Crystal record: Ca2GaSbO6 (I4/m)

Ca2GaSbO6 was built from Sr2GaSbO6 (I4/m) by replacing Sr by Ca.

r2SCAN: meta-GGA DFT (our DFT code), gave the structure
HSE06: hybrid DFT (our DFT code), at the r2SCAN geometry
PBEsol: plane-wave DFT (our DFT code), relaxed for itself
DSH+SOC: dielectric-dependent hybrid DFT (our DFT code), at the r2SCAN geometry

Computing times, on virtual CPUs of a shared AMD EPYC server
Method | k-points | One run
r2SCAN (our DFT code) | 6×6×6 | 49 s on 1 CPU
PBEsol (our DFT code) | 6×6×6 | 23 s on 1 CPU
mBEEF (VASP) | 6×6×6 | not given
r2SCAN+D3(BJ) (our DFT code) | 6×6×6 | 22 s on 1 CPU
HSE06 (our DFT code) | 4×4×4 | 69 s on 1 CPU
DSH+SOC (our DFT code) | 4×4×4 | 2.5 min on 4 CPUs
One run is the wall time to compute the 10-atom cell from scratch, at fixed geometry with those k-points, plus any analysis of its bands, orbitals and charges, which differs between methods. One run of DSH+SOC (our DFT code) leaves out the run for its permittivity.

A machine-learned potential finds that this structure, once disturbed, distorts and gains at least 20 meV per atom. DSH is the doubly screened hybrid on PBE, with full exact exchange at short range, a share 1/ε∞ at long range, and a range that follows from the valence electrons' density. By the cell's electronic permittivity in r2SCAN, 1/ε∞ is 25.7%.

Property | r2SCAN | HSE06 | PBEsol | DSH+SOC
Band gap (eV) | 3.07 | 4.07 | 2.31 | 5.51
Formation energy (eV/atom) | −2.453 | n/a | −2.289 | n/a
Volume per atom (Å³) | 11.48 | n/a | 11.49 | n/a
Mean static permittivity | 22.5 | n/a | 27.9 | n/a
Harmonic-mean electron mass (m_e) | 0.350 | n/a | 0.336 | n/a
Mean electronic permittivity | 3.89 | n/a | 4.36 | n/a

In r2SCAN the gap is direct; the valence edge is mainly O p; the conduction edge is mainly Sb s, O s and Ga s.

At 0 K, r2SCAN finds it unstable, with imaginary vibration at the zone centre (down to 139i cm⁻¹).

The crystal is tetragonal (I4/m). Its primitive cell in extended XYZ format, in Å:
10
Lattice="-2.6987 2.6987 3.9405 2.6987 -2.6987 3.9405 2.6987 2.6987 -3.9405" pbc="T T T"
O 0 0 1.973
O 0 0 5.908
O 1.01 1.686 0
O 1.689 1.012 3.94
O 3.711 1.01 0
O -1.012 1.689 3.94
Ga 0 0 0
Ca 0 2.699 1.97
Ca 2.699 0 1.97
Sb 0 0 3.94

Ca has 8 O at 2.43 to 2.70 Å; Ga has 6 O at 1.97 Å; Sb has 6 O at 1.97 Å.